Crystal record: ScTaGeO (P-6m2)

This crystal was built from ScTaCO (P-6m2; itself made from ScTaN2 by substitution) by replacing C by Ge.

The geometry is from PBEsol (VASP, 520 eV cutoff) under symmetry constraints. Values from the machine-learned potential MACE-MPA-0 follow a separate relaxation.

Computing times, on virtual CPUs of a shared server
Method | k-points | One run
PBEsol (VASP) | 13×13×3 | 3.5 min on 2 CPUs
TPSS (VASP) | 13×13×3 | 6.2 min on 6 CPUs
MACE-MPA-0 | n/a | under 1 s on 1 CPU
One run is the wall time to compute the 8-atom cell from scratch, at fixed geometry with those k-points, plus any analysis of its bands, orbitals and charges, which differs between methods.

An atom moved by 1.0 Å as the cell relaxed, so its bonds may not be those that it was built with. The cell's proportions changed by 26% as it relaxed. A machine-learned potential finds that this structure, once disturbed, distorts and gains at least 119 meV per atom. The density of states is a broadened average over interpolated bands, and can be 20% or more from the value at the Fermi level itself.

Method | Formation energy (eV/atom) | Volume per atom (Å³) | Bulk modulus (GPa) | Density of states at E_F (states/eV per atom)
PBEsol | −1.175 | 14.23 | n/a | 0.75
MACE-MPA-0 | −1.365 | 14.37 | 152 | n/a

It has no band gap in PBEsol, and the states at the Fermi level are mainly Ta d and Sc d. All-electron PW91 in the program Elk has no result, as it failed a test of convergence.

At 0 K, MACE-MPA-0 finds no imaginary vibration in a supercell of 32 atoms.

The crystal is hexagonal (P-6m2). Its primitive cell in extended XYZ format, in Å:
8
Lattice="3.1179 0 0 -1.5589 2.7001 0 0 0 13.5227" pbc="T T T"
Ge 1.559 0.9 11.504
Ge 1.559 0.9 2.019
O 0 1.8 8.072
O 0 1.8 5.451
Sc 0 0 4.149
Sc 0 0 9.373
Ta 1.559 0.9 6.761
Ta 0 1.8 0